Computed properties of In4Al4S3Se5 (Pm)

This crystal was modelled from In4Ga4S3Se5 (Pm; itself made from InSe by substitution) by replacing Ga by Al.

Method
VASP relaxed the cell in PBE+D3(BJ), with PBE PAW potentials (Al, S, Se, In_d), a 450 eV cutoff, Gaussian smearing of 0.02 eV. That geometry also served for the hybrid HSE06@PBE (GPAW).

Computing times, on virtual CPUs of a shared server
Method | k-points | One run
PBE+D3(BJ) (VASP) | 4×7×2 | not given
r2SCAN+rVV10 (VASP) | 4×7×2 | not given
HSE06@PBE (GPAW) | 2×4×1 | 2 min on 4 CPUs
One run is the wall time to compute the 16-atom cell from scratch, at fixed geometry with those k-points, plus any analysis of its bands, orbitals and charges, which differs between methods.

The formation energy's elemental references include the S8 molecule.

Properties
Property | Method and value
Band gap (eV) | PBE+D3(BJ) gives 1.13, HSE06@PBE gives 1.74
Formation energy (eV/atom) | PBE+D3(BJ) gives −0.614
Volume per atom (Å³) | PBE+D3(BJ) gives 25.80

In PBE+D3(BJ) the gap is direct; the valence edge is mainly Se p and S p.

Stability
At 0 K, the machine-learned potential PET-OMAD-S+D3(BJ) finds no imaginary vibration in a supercell of 64 atoms.

Structure
The crystal is monoclinic, Pm (No. 6), with a = 6.605 Å, b = 3.808 Å, c = 16.418 Å, β = 90.3°. Its sites are S 1b (0.156, 1/2, 0.0912), 1a (0.689, 0, 0.3982), 1a (0.684, 0, 0.0985); Al 1b (0.151, 1/2, 0.6687), 1b (0.157, 1/2, 0.8265), 1b (0.844, 1/2, 0.1521), 1a (0.662, 0, 0.8425); Se 1b (0.162, 1/2, 0.4153), 1a (0.321, 0, 0.8999), 1a (0.317, 0, 0.6031), 1b (0.835, 1/2, 0.9067), 1b (0.835, 1/2, 0.5933); In 1a (0.330, 0, 0.1684), 1a (0.345, 0, 0.3375), 1a (0.670, 0, 0.6820), 1b (0.841, 1/2, 0.3162).